Relaxed structures: In3PAs2

In In3PAs2, a fraction x of the In atoms was replaced by Ga. Every composition used one cell of 12 atoms with 6 of these sites, and the atoms and the lattice relaxed.

In3PAs2 (Pm), relaxed in r2SCAN (our DFT code):
{"group": "Pm", "cell": {"a": 7.396, "b": 4.272, "c": 10.457, "beta": 90.02}, "sites": [["As", "1a", 0.0027, 0, 0.0054], ["As", "1a", 0.334, 0, 0.6695], ["As", "1a", 0.6668, 0, 0.333], ["As", "1b", 0.835, 0.5, 0.6701], ["In", "1a", 0.0073, 0, 0.257], ["In", "1a", 0.3395, 0, 0.9215], ["In", "1a", 0.6671, 0, 0.5845], ["In", "1b", 0.1687, 0.5, 0.5814], ["In", "1b", 0.4951, 0.5, 0.2484], ["In", "1b", 0.8289, 0.5, 0.9231], ["P", "1b", 0.1691, 0.5, 0.3357], ["P", "1b", 0.4993, 0.5, 0.0024]]}

In3PAs2 (Pm), relaxed in PBEsol (our DFT code):
{"group": "Pm", "cell": {"a": 7.372, "b": 4.254, "c": 10.428, "beta": 90.0}, "sites": [["As", "1a", 0.0028, 0, 0.0056], ["As", "1a", 0.3341, 0, 0.6698], ["As", "1a", 0.6669, 0, 0.3329], ["As", "1b", 0.8353, 0.5, 0.6704], ["In", "1a", 0.0076, 0, 0.2571], ["In", "1a", 0.3397, 0, 0.9217], ["In", "1a", 0.6669, 0, 0.5841], ["In", "1b", 0.1686, 0.5, 0.5809], ["In", "1b", 0.4946, 0.5, 0.2481], ["In", "1b", 0.8284, 0.5, 0.9233], ["P", "1b", 0.1693, 0.5, 0.3357], ["P", "1b", 0.4992, 0.5, 0.0025]]}

In3PAs2 (Pm), relaxed in optPBE-vdW (VASP):
{"group": "Pm", "cell": {"a": 7.524, "b": 4.339, "c": 10.641, "beta": 90.01}, "sites": [["As", "1a", 0.0028, 0, 0.9942], ["As", "1a", 0.3341, 0, 0.3304], ["As", "1a", 0.6671, 0, 0.6672], ["As", "1b", 0.8352, 0.5, 0.3297], ["In", "1a", 0.008, 0, 0.7428], ["In", "1a", 0.3397, 0, 0.0783], ["In", "1a", 0.6667, 0, 0.416], ["In", "1b", 0.1685, 0.5, 0.4193], ["In", "1b", 0.4947, 0.5, 0.752], ["In", "1b", 0.828, 0.5, 0.0766], ["P", "1b", 0.1696, 0.5, 0.6642], ["P", "1b", 0.4991, 0.5, 0.9974]]}

In3PAs2 (Pm), relaxed in r2SCAN+D4 (our DFT code):
{"group": "Pm", "cell": {"a": 7.371, "b": 4.258, "c": 10.421, "beta": 90.02}, "sites": [["As", "1a", 0.0027, 0, 0.0054], ["As", "1a", 0.334, 0, 0.6695], ["As", "1a", 0.6668, 0, 0.3329], ["As", "1b", 0.8351, 0.5, 0.6701], ["In", "1a", 0.0073, 0, 0.2571], ["In", "1a", 0.3395, 0, 0.9216], ["In", "1a", 0.6671, 0, 0.5844], ["In", "1b", 0.1686, 0.5, 0.5814], ["In", "1b", 0.495, 0.5, 0.2484], ["In", "1b", 0.8289, 0.5, 0.9231], ["P", "1b", 0.1691, 0.5, 0.3357], ["P", "1b", 0.4993, 0.5, 0.0024]]}

In2GaPAs2 (Pm), relaxed in PBEsol (our DFT code):
{"group": "Pm", "cell": {"a": 7.199, "b": 4.155, "c": 10.158, "beta": 90.22}, "sites": [["As", "1a", 0.318, 0, 0.342], ["As", "1a", 0.667, 0, 0.6632], ["As", "1a", 0.9909, 0, 0.9999], ["As", "1b", 0.8498, 0.5, 0.3198], ["Ga", "1b", 0.1653, 0.5, 0.4192], ["Ga", "1b", 0.8319, 0.5, 0.0763], ["In", "1a", 0.0081, 0, 0.7426], ["In", "1a", 0.3381, 0, 0.0852], ["In", "1a", 0.6688, 0, 0.4079], ["In", "1b", 0.4945, 0.5, 0.7529], ["P", "1b", 0.1678, 0.5, 0.6538], ["P", "1b", 0.5133, 0.5, 0.0053]]}

In3Ga3P2As4 (Pm), relaxed in r2SCAN (our DFT code):
{"group": "Pm", "cell": {"a": 7.151, "b": 4.094, "c": 10.085, "beta": 90.37}, "sites": [["As", "1a", 0.0168, 0, 0.9879], ["As", "1a", 0.3481, 0, 0.3236], ["As", "1a", 0.6803, 0, 0.6598], ["As", "1b", 0.8218, 0.5, 0.3368], ["Ga", "1a", 0.0069, 0, 0.7434], ["Ga", "1a", 0.3398, 0, 0.0784], ["Ga", "1a", 0.6668, 0, 0.4154], ["In", "1b", 0.1684, 0.5, 0.4186], ["In", "1b", 0.4942, 0.5, 0.7517], ["In", "1b", 0.8289, 0.5, 0.0773], ["P", "1b", 0.1551, 0.5, 0.6708], ["P", "1b", 0.4865, 0.5, 0.0043]]}

In3Ga3P2As4 (Pm), relaxed in PBEsol (our DFT code):
{"group": "Pm", "cell": {"a": 7.125, "b": 4.084, "c": 10.052, "beta": 90.28}, "sites": [["As", "1a", 0.0168, 0, 0.9878], ["As", "1a", 0.348, 0, 0.3236], ["As", "1a", 0.6801, 0, 0.6601], ["As", "1b", 0.8219, 0.5, 0.3366], ["Ga", "1a", 0.0072, 0, 0.7432], ["Ga", "1a", 0.3401, 0, 0.0783], ["Ga", "1a", 0.6667, 0, 0.4156], ["In", "1b", 0.1684, 0.5, 0.4188], ["In", "1b", 0.4939, 0.5, 0.7519], ["In", "1b", 0.8287, 0.5, 0.077], ["P", "1b", 0.1553, 0.5, 0.6707], ["P", "1b", 0.4865, 0.5, 0.0043]]}

In3Ga3P2As4 (Pm), relaxed in optPBE-vdW (VASP):
{"group": "Pm", "cell": {"a": 7.281, "b": 4.16, "c": 10.268, "beta": 90.34}, "sites": [["As", "1a", 0.0167, 0, 0.9877], ["As", "1a", 0.3479, 0, 0.3237], ["As", "1a", 0.6803, 0, 0.6602], ["As", "1b", 0.8224, 0.5, 0.3363], ["Ga", "1a", 0.0076, 0, 0.7432], ["Ga", "1a", 0.34, 0, 0.0782], ["Ga", "1a", 0.6663, 0, 0.4158], ["In", "1b", 0.1679, 0.5, 0.4192], ["In", "1b", 0.4935, 0.5, 0.7522], ["In", "1b", 0.8281, 0.5, 0.0769], ["P", "1b", 0.1561, 0.5, 0.6705], ["P", "1b", 0.4868, 0.5, 0.004]]}

In3Ga3P2As4 (Pm), relaxed in r2SCAN+D4 (our DFT code):
{"group": "Pm", "cell": {"a": 7.125, "b": 4.079, "c": 10.048, "beta": 90.38}, "sites": [["As", "1a", 0.0169, 0, 0.9878], ["As", "1a", 0.3482, 0, 0.3235], ["As", "1a", 0.6803, 0, 0.6599], ["As", "1b", 0.8217, 0.5, 0.3368], ["Ga", "1a", 0.0069, 0, 0.7434], ["Ga", "1a", 0.3398, 0, 0.0784], ["Ga", "1a", 0.6668, 0, 0.4155], ["In", "1b", 0.1684, 0.5, 0.4187], ["In", "1b", 0.4941, 0.5, 0.7518], ["In", "1b", 0.8289, 0.5, 0.0772], ["P", "1b", 0.155, 0.5, 0.6708], ["P", "1b", 0.4864, 0.5, 0.0044]]}

InGa5P2As4 (Pm), relaxed in r2SCAN (our DFT code):
{"group": "Pm", "cell": {"a": 6.947, "b": 4.003, "c": 9.825, "beta": 90.02}, "sites": [["As", "1a", 0.0036, 0, 0.0072], ["As", "1a", 0.3322, 0, 0.6645], ["As", "1a", 0.6814, 0, 0.3444], ["As", "1b", 0.8372, 0.5, 0.674], ["Ga", "1a", 0.0069, 0, 0.2581], ["Ga", "1a", 0.3371, 0, 0.9143], ["Ga", "1a", 0.6696, 0, 0.5917], ["Ga", "1b", 0.1655, 0.5, 0.5805], ["Ga", "1b", 0.8317, 0.5, 0.9234], ["In", "1b", 0.4942, 0.5, 0.2468], ["P", "1b", 0.1547, 0.5, 0.3394], ["P", "1b", 0.4996, 0.5, 0.9878]]}

InGa5P2As4 (Pm), relaxed in PBEsol (our DFT code):
{"group": "Pm", "cell": {"a": 6.931, "b": 3.995, "c": 9.802, "beta": 90.04}, "sites": [["As", "1a", 0.0037, 0, 0.0073], ["As", "1a", 0.3319, 0, 0.6645], ["As", "1a", 0.6812, 0, 0.3442], ["As", "1b", 0.8372, 0.5, 0.6741], ["Ga", "1a", 0.0074, 0, 0.258], ["Ga", "1a", 0.3373, 0, 0.9146], ["Ga", "1a", 0.6694, 0, 0.5918], ["Ga", "1b", 0.1655, 0.5, 0.5802], ["Ga", "1b", 0.8315, 0.5, 0.9238], ["In", "1b", 0.494, 0.5, 0.2465], ["P", "1b", 0.1549, 0.5, 0.3392], ["P", "1b", 0.4994, 0.5, 0.9878]]}

Ga3PAs2 (Pm), relaxed in r2SCAN (our DFT code):
{"group": "Pm", "cell": {"a": 6.849, "b": 3.957, "c": 9.682, "beta": 90.01}, "sites": [["As", "1a", 0.0025, 0, 0.0056], ["As", "1a", 0.3342, 0, 0.6693], ["As", "1a", 0.6666, 0, 0.333], ["As", "1b", 0.8348, 0.5, 0.6697], ["Ga", "1a", 0.0078, 0, 0.2574], ["Ga", "1a", 0.34, 0, 0.9217], ["Ga", "1a", 0.6669, 0, 0.5845], ["Ga", "1b", 0.1689, 0.5, 0.581], ["Ga", "1b", 0.4945, 0.5, 0.2481], ["Ga", "1b", 0.8283, 0.5, 0.9233], ["P", "1b", 0.1693, 0.5, 0.3359], ["P", "1b", 0.4994, 0.5, 0.0026]]}

Ga3PAs2 (Pm), relaxed in PBEsol (our DFT code):
{"group": "Pm", "cell": {"a": 6.837, "b": 3.952, "c": 9.664, "beta": 90.02}, "sites": [["As", "1a", 0.0026, 0, 0.0057], ["As", "1a", 0.3342, 0, 0.6693], ["As", "1a", 0.6666, 0, 0.3328], ["As", "1b", 0.8349, 0.5, 0.6698], ["Ga", "1a", 0.0082, 0, 0.2576], ["Ga", "1a", 0.3402, 0, 0.9218], ["Ga", "1a", 0.6669, 0, 0.5843], ["Ga", "1b", 0.169, 0.5, 0.5809], ["Ga", "1b", 0.4942, 0.5, 0.2479], ["Ga", "1b", 0.8281, 0.5, 0.9235], ["P", "1b", 0.1693, 0.5, 0.3359], ["P", "1b", 0.4992, 0.5, 0.0025]]}

Ga3PAs2 (Pm), relaxed in r2SCAN+D4 (our DFT code):
{"group": "Pm", "cell": {"a": 6.821, "b": 3.942, "c": 9.643, "beta": 90.01}, "sites": [["As", "1a", 0.0026, 0, 0.0056], ["As", "1a", 0.3342, 0, 0.6693], ["As", "1a", 0.6666, 0, 0.3329], ["As", "1b", 0.8349, 0.5, 0.6698], ["Ga", "1a", 0.0079, 0, 0.2574], ["Ga", "1a", 0.3401, 0, 0.9217], ["Ga", "1a", 0.6669, 0, 0.5844], ["Ga", "1b", 0.1689, 0.5, 0.581], ["Ga", "1b", 0.4945, 0.5, 0.248], ["Ga", "1b", 0.8283, 0.5, 0.9233], ["P", "1b", 0.1693, 0.5, 0.3359], ["P", "1b", 0.4993, 0.5, 0.0025]]}
